Computed properties of NbW2AlC2 (P63/mmc)

This crystal was modelled from TiW2AlC2 (P63/mmc) by replacing Ti by Zr, then replacing Zr by Nb.

The geometry is from r2SCAN (VASP, 520 eV cutoff) under symmetry constraints. Single-point runs followed with the hybrid HSE06 (VASP) and the hybrid sX-LDA (VASP). Values from the machine-learned potential SevenNet-l3i5 follow a separate relaxation.

Computing times, on virtual CPUs of a shared Intel Xeon server
Method | k-points | One run
r2SCAN (VASP) | 11×11×2 | not given
r2SCAN (GPAW) | 11×11×2 | 3.3 min on 8 CPUs
LAK (VASP) | 11×11×2 | not given
TM (VASP) | 11×11×2 | not given
HSE06 (VASP) | 10×10×2 | not given
sX-LDA (VASP) | 10×10×2 | not given
SevenNet-l3i5 | n/a | under 1 s on 1 CPU
PBEsol+DMFT (w2dynamics) | 14×14×2 | not given
One run is the wall time to compute the 12-atom cell from scratch, at fixed geometry with those k-points, plus any analysis of its bands, orbitals and charges, which differs between methods. HSE06 (VASP) takes its exact exchange from every second k-point along each axis. sX-LDA (VASP) takes its exact exchange from every second k-point along each axis. DMFT's k-points and times are for primitive cells, which can have fewer atoms, and one run covers its bands and all the iterations of its loop.

The formation energy's elemental references include diamond-cubic C. HSE06 tends to make a metal's bands too wide and its moments too large, so a GGA is often nearer to measurement. sX-LDA tends to make a metal's bands too wide and its moments too large, so a GGA is often nearer to measurement. sX-LDA is the LDA with full exact exchange under Thomas-Fermi (exponential) screening. This is VASP's form of it, with one range for all crystals, so its errors needn't be those of other published forms. The density of states is a broadened average over interpolated bands, and can be 20% or more from the value at the Fermi level itself. A review of the runs doubts the density of states, as the average over energy may be far from the value at the Fermi level itself, and can even change the other way.

The crystal is hexagonal (P63/mmc). Its primitive cell in fractional coordinates:
a, b, c = 3.057, 3.057, 18.776 Å; α, β, γ = 90°, 90°, 120°
C 0.3333 0.6667 0.5719
C 0.6667 0.3333 0.4281
C 0.6667 0.3333 0.0719
C 0.3333 0.6667 0.9281
Al 0 0 0.25
Al 0 0 0.75
Nb 0 0 0
Nb 0 0 0.5
W 0.3333 0.6667 0.134
W 0.6667 0.3333 0.866
W 0.6667 0.3333 0.634
W 0.3333 0.6667 0.366

Property | Method and value
Formation energy (eV/atom) | r2SCAN gives −0.243, SevenNet-l3i5 gives −0.149
Volume per atom (Å³) | r2SCAN gives 12.66, SevenNet-l3i5 gives 12.85
Bulk modulus (GPa) | SevenNet-l3i5 gives 236
Density of states within 0.4 eV of E_F (states/eV per atom) | r2SCAN gives 0.51, HSE06 gives 0.40, sX-LDA gives 0.45

It has no band gap in r2SCAN, and the states at the Fermi level are mainly W d. It has none in HSE06 or sX-LDA either. Dynamical mean-field theory (PBEsol+DMFT in w2dynamics; U = 3 eV and J = 0.48 eV on Nb d) describes the paramagnet at 600 K. Such results depend on U and J. The paramagnet is a Fermi liquid. It has a mass enhancement of 1.0 and no large unscreened d moment.

At 0 K, SevenNet-l3i5 finds no imaginary vibration in a supercell of 48 atoms.